Relaxed structures: Mg8Rh2Au

Films of Mg8Rh2Au with (001) faces were cut to different thicknesses. Each has the bulk's composition, and bare surfaces. Indices refer to the conventional cell of the ordered crystal (C2/m). The in-plane lattice was held at the bulk's, and all atoms relaxed.

Mg8Rh2Au (C2/m), relaxed in PBEsol:
{"group": "C2/m", "cell": {"a": 14.468, "b": 4.413, "c": 6.686, "beta": 112.51}, "sites": [["Au", "2a", 0, 0, 0], ["Mg", "4i", 0.0338, 0.5, 0.7371], ["Mg", "4i", 0.1196, 0, 0.4498], ["Mg", "4i", 0.1659, 0.5, 0.2295], ["Mg", "4i", 0.1747, 0, 0.9187], ["Rh", "4i", 0.2042, 0.5, 0.6576]]}

The (001) surface of Mg8Rh2Au (C2/m), 6.2 Å film, relaxed in r2SCAN:
11
Lattice="4.4323 0 0 -2.2161 7.2456 0 0 0 18.5579" pbc="T T F"
Mg 2.216 3.284 6.738
Mg 0 5.669 7.106
Mg 0 0.353 7.503
Rh 2.216 1.309 8.348
Mg 0 2.95 8.693
Au 2.216 4.68 9.279
Mg 0 6.409 9.865
Rh 0 0.805 10.21
Mg 2.216 1.761 11.055
Mg 0 3.69 11.452
Mg 2.216 6.075 11.82

The (001) surface of Mg8Rh2Au (C2/m), 6.2 Å film, relaxed in PBEsol:
11
Lattice="4.413 0 0 -2.2065 7.2331 0 0 0 18.5579" pbc="T T F"
Mg 2.207 3.275 6.741
Mg 0 5.67 7.088
Mg 0 0.387 7.466
Rh 2.207 1.323 8.385
Mg 0 2.965 8.708
Au 2.207 4.672 9.279
Mg 0 6.379 9.85
Rh 0 0.787 10.173
Mg 2.206 1.723 11.092
Mg 0 3.674 11.47
Mg 2.207 6.068 11.817

The (001) surface of Mg8Rh2Au (C2/m), 12.4 Å film, relaxed in r2SCAN:
22
Lattice="4.4323 0 0 -2.2161 7.2456 0 0 0 24.7346" pbc="T T F"
Mg 2.216 1.215 5.973
Mg 2.216 4.424 7.058
Mg 0 0.559 7.964
Rh 2.216 2.091 8.274
Mg 0 3.434 8.876
Au 2.216 5.276 9.626
Mg 0 7.018 9.696
Rh 0 1.241 10.615
Mg 2.216 2.728 10.804
Mg 0 4.588 11.576
Mg 2.216 6.254 12.141
Mg 2.216 0.539 12.594
Mg 0 2.205 13.159
Mg 2.216 4.066 13.931
Rh 0 5.553 14.12
Mg 2.216 7.021 15.038
Au 2.216 1.518 15.108
Mg 0 3.36 15.859
Rh 2.216 4.702 16.46
Mg 0 6.235 16.771
Mg 2.216 2.37 17.676
Mg 2.216 5.578 18.762

The (001) surface of Mg8Rh2Au (C2/m), 12.4 Å film, relaxed in PBEsol:
22
Lattice="4.413 0 0 -2.2065 7.2331 0 0 0 24.7346" pbc="T T F"
Mg 2.207 1.192 5.98
Mg 2.207 4.422 7.07
Mg 0 0.551 7.969
Rh 2.207 2.079 8.29
Mg 0 3.426 8.881
Au 2.207 5.265 9.653
Mg 0 6.997 9.686
Rh 0 1.225 10.618
Mg 2.207 2.724 10.806
Mg 0 4.583 11.58
Mg 2.207 6.242 12.167
Mg 2.207 0.54 12.567
Mg 0 2.198 13.155
Mg 2.207 4.058 13.929
Rh 0 5.556 14.116
Mg 2.207 7.018 15.049
Au 2.206 1.517 15.082
Mg 0 3.356 15.854
Rh 2.207 4.703 16.444
Mg 0 6.231 16.766
Mg 2.206 2.36 17.665
Mg 2.207 5.59 18.755

The (001) surface of Mg8Rh2Au (C2/m), 18.5 Å film, relaxed in r2SCAN:
33
Lattice="4.4323 0 0 -2.2161 7.2456 0 0 0 30.9112" pbc="T T F"
Mg 2.216 3.886 6.481
Mg 0 5.988 7.519
Rh 2.216 1.439 7.584
Mg 0 2.993 8.037
Mg 0 0.356 8.737
Au 2.216 4.883 9.192
Mg 2.216 2.21 9.967
Mg 0 6.723 10.564
Mg 0 3.813 10.988
Rh 0 1.117 11.444
Mg 2.216 5.53 11.992
Mg 2.216 1.571 12.755
Rh 0 6.007 13.269
Mg 0 3.323 13.787
Mg 0 0.371 14.093
Mg 2.216 4.875 14.923
Au 2.216 2.114 15.456
Mg 0 6.598 15.988
Mg 0 3.857 16.818
Mg 0 0.905 17.124
Rh 2.216 5.466 17.642
Mg 2.216 2.657 18.156
Mg 0 5.943 18.919
Rh 0 3.11 19.468
Mg 0 0.414 19.923
Mg 2.216 4.75 20.348
Mg 2.216 2.018 20.944
Au 0 6.591 21.72
Mg 0 3.871 22.174
Mg 0 1.235 22.874
Rh 2.216 2.788 23.327
Mg 2.216 5.485 23.393
Mg 2.216 0.342 24.43

The (001) surface of Mg8Rh2Au (C2/m), 18.5 Å film, relaxed in PBEsol:
33
Lattice="4.413 0 0 -2.2065 7.2331 0 0 0 30.9112" pbc="T T F"
Mg 2.207 3.897 6.467
Mg 0 6.036 7.485
Rh 2.207 1.488 7.618
Mg 0 3.041 8.065
Mg 0 0.389 8.732
Au 2.207 4.894 9.193
Mg 2.207 2.233 10.007
Mg 0 6.728 10.559
Mg 0 3.828 11.022
Rh 0 1.129 11.442
Mg 2.207 5.535 11.984
Mg 2.207 1.559 12.767
Rh 0 5.982 13.283
Mg 0 3.299 13.799
Mg 0 0.355 14.086
Mg 2.207 4.865 14.913
Au 2.207 2.11 15.456
Mg 0 6.589 15.998
Mg 0 3.866 16.826
Mg 0 0.921 17.112
Rh 2.207 5.471 17.628
Mg 2.207 2.662 18.145
Mg 0 5.918 18.927
Rh 0 3.091 19.47
Mg 0 0.392 19.889
Mg 2.207 4.725 20.353
Mg 2.206 1.987 20.904
Au 0 6.56 21.718
Mg 0 3.831 22.179
Mg 0 1.18 22.846
Rh 2.206 2.733 23.294
Mg 2.207 5.418 23.426
Mg 2.206 0.323 24.444
